Computed properties of Fe7Co5PtNi (P4mm)

This crystal was modelled from Fe7Co5PdNi (P4mm; itself made from CoFe by substitution) by replacing Pd by Pt.

How was it computed?
We optimised the atoms and lattice with plane-wave PBEsol in VASP, keeping the symmetry. We then ran r2SCAN (VASP) on the result. For comparison we relaxed it with the machine-learned potential PET-OMat-S.

Computing times, on virtual CPUs of a shared Intel Xeon server
Method | k-points | One run
PBEsol (VASP) | 12×12×2 | 7 min on 16 CPUs
r2SCAN (VASP) | 12×12×2 | 24 min on 16 CPUs
PET-OMat-S | n/a | under 1 s on 1 CPU
One run is the wall time to compute the 14-atom cell from scratch, at fixed geometry with those k-points, plus any analysis of its bands, orbitals and charges, which differs between methods.

The density of states is a broadened average over interpolated bands, and can be 20% or more from the value at the Fermi level itself. The spins were started parallel, and another order may lie lower.

Where are the atoms?
data_Fe7Co5PtNi
_symmetry_space_group_name_H-M 'P4mm'
_symmetry_Int_Tables_number 99
_cell_length_a 2.734
_cell_length_b 2.734
_cell_length_c 21.193
_cell_angle_alpha 90
_cell_angle_beta 90
_cell_angle_gamma 90
loop_
_atom_site_label
_atom_site_fract_x
_atom_site_fract_y
_atom_site_fract_z
Fe1 0 0 0.0151
Fe2 0 0 0.1527
Fe3 0 0 0.2892
Fe4 0 0 0.4255
Fe5 0 0 0.5688
Fe6 0 0 0.7054
Fe7 0 0 0.8433
Co1 0.5 0.5 0.0864
Co2 0.5 0.5 0.221
Co3 0.5 0.5 0.3566
Co4 0.5 0.5 0.6377
Co5 0.5 0.5 0.7719
Ni1 0.5 0.5 0.4972
Pt1 0.5 0.5 0.9291

What does the calculation predict?
Property | PBEsol | PET-OMat-S | r2SCAN
Formation energy (eV/atom) | −0.017 | −0.048 | n/a
Spin moment per atom (μB) | 2.04 | n/a | 2.19
Volume per atom (Å³) | 11.32 | 11.83 | n/a
Bulk modulus (GPa) | n/a | 175 | n/a
Density of states within 0.4 eV of E_F (states/eV per atom) | 0.95 | n/a | 0.60

It has no band gap in PBEsol, and the states at the Fermi level are mainly Fe d and Co d.

What is known of its stability?
At 0 K, PET-OMat-S finds it unstable, with imaginary vibration in a supercell of 56 atoms (down to 49i cm⁻¹).